Relaxed structures: CrNb3S6

Biaxial strain was applied to CrNb3S6 in the (10-10) plane. Positive strain is tensile. Indices refer to the conventional cell of the ordered crystal (P6322). The atoms and the rest of the lattice relaxed, so that the only stress is the imposed one.

CrNb3S6 (P6322), +0.5% biaxial strain in the (10-10) plane, spin-polarized, relaxed in PBEsol:
{"group": "C222_1", "cell": {"a": 5.739, "b": 9.869, "c": 11.945}, "sites": [["Cr", "4b", 0, 0.3334, 0.75], ["Nb", "4a", 0, 0, 0.5], ["Nb", "8c", 0.0001, 0.3333, 0.4977], ["S", "8c", 0.166, 0.1663, 0.8684], ["S", "8c", 0.1673, 0.166, 0.1317], ["S", "8c", 0.168, 0.4997, 0.8684]]}

CrNb3S6 (P6322), +1% biaxial strain in the (10-10) plane, spin-polarized, relaxed in PBEsol:
{"group": "C222_1", "cell": {"a": 5.767, "b": 9.849, "c": 12.004}, "sites": [["Cr", "4b", 0, 0.3334, 0.75], ["Nb", "4a", 0.0001, 0, 0.5], ["Nb", "8c", 0.0002, 0.3332, 0.4975], ["S", "8c", 0.166, 0.1665, 0.869], ["S", "8c", 0.1681, 0.4994, 0.869], ["S", "8c", 0.1686, 0.1659, 0.1311]]}

CrNb3S6 (P6322), +1.5% biaxial strain in the (10-10) plane, spin-polarized, relaxed in PBEsol:
{"group": "C222_1", "cell": {"a": 5.796, "b": 9.829, "c": 12.064}, "sites": [["Cr", "4b", 0, 0.3334, 0.75], ["Nb", "4a", 0.0001, 0, 0.5], ["Nb", "8c", 0.0002, 0.3331, 0.4974], ["S", "8c", 0.166, 0.1668, 0.8697], ["S", "8c", 0.1683, 0.4991, 0.8697], ["S", "8c", 0.1698, 0.1658, 0.1305]]}

CrNb3S6 (P6322), +1.5% biaxial strain in the (10-10) plane, other dimensions held, spin-polarized, relaxed in PBEsol:
{"group": "C222_1", "cell": {"a": 5.796, "b": 9.891, "c": 12.064}, "sites": [["Cr", "4b", 0, 0.3334, 0.75], ["Nb", "4a", 0.0001, 0, 0.5], ["Nb", "8c", 0.0002, 0.3332, 0.4972], ["S", "8c", 0.1653, 0.167, 0.8699], ["S", "8c", 0.1677, 0.4988, 0.8699], ["S", "8c", 0.1697, 0.1658, 0.1302]]}
